Computed properties of RhPd7 (Fm-3m)

This crystal was modelled from PtPd7 (Fm-3m) by replacing Pt by Rh.

How was it computed?
r2SCAN: meta-GGA DFT (our DFT code), gave the structure
PBEsol: plane-wave DFT (our DFT code), relaxed for itself

Computing times, on virtual CPUs of a shared Intel Xeon server
Method | k-points | One run
r2SCAN (our DFT code) | 9×9×9 | 65 s on 1 CPU
PBEsol (our DFT code) | 9×9×9 | 47 s on 1 CPU
TM (VASP) | 9×9×9 | not given
r2SCAN+rVV10 (VASP) | 9×9×9 | not given
HSE06 (our DFT code) | 7×7×7 | 54 s on 8 CPUs
One run is the wall time to compute the 8-atom cell from scratch, at fixed geometry with those k-points, plus any analysis of its bands, orbitals and charges, which differs between methods.

The resistivity is only the part that phonons cause in a perfect, ordered crystal, by the Boltzmann equation with harmonic phonons and no thermal expansion. In tests, half of 74 compounds measured 1.1 to 2 times r2SCAN's value, or 1.2 to 2.1 times PBEsol's, in part from their defects. A quarter measured more, carbides often several times as much, and a few about a third less than was computed.

Where are the atoms?
The crystal is cubic (Fm-3m). Its primitive cell in fractional coordinates:
a, b, c = 5.505, 5.505, 5.505 Å; α, β, γ = 60°, 60°, 60°
Pd 0 0 0
Pd 0.5 0 0
Pd 0.5 0 0.5
Pd 0 0.5 0.5
Pd 0 0.5 0
Pd 0.5 0.5 0
Pd 0 0 0.5
Rh 0.5 0.5 0.5

What does the calculation predict?
Method | Formation energy (eV/atom) | Volume per atom (Å³) | Resistivity from phonons at 300 K (mean over directions), in μΩ cm | Bulk modulus (GPa)
r2SCAN | 0.042 | 14.75 | 14.6 | n/a
PBEsol | 0.041 | 14.41 | 12.4 | 216

It has no band gap in r2SCAN, and the states at the Fermi level are mainly Pd d. It has none in HSE06 either. The tight-binding model GFN1-xTB disagrees on the bulk modulus, giving 150 GPa. The machine-learned potential MACE-MPA-0 disagrees on the bulk modulus, giving 153 GPa.

What is known of its stability?
At 0 K, r2SCAN finds no imaginary vibration in a supercell of 64 atoms. In r2SCAN it is unstable against its elements.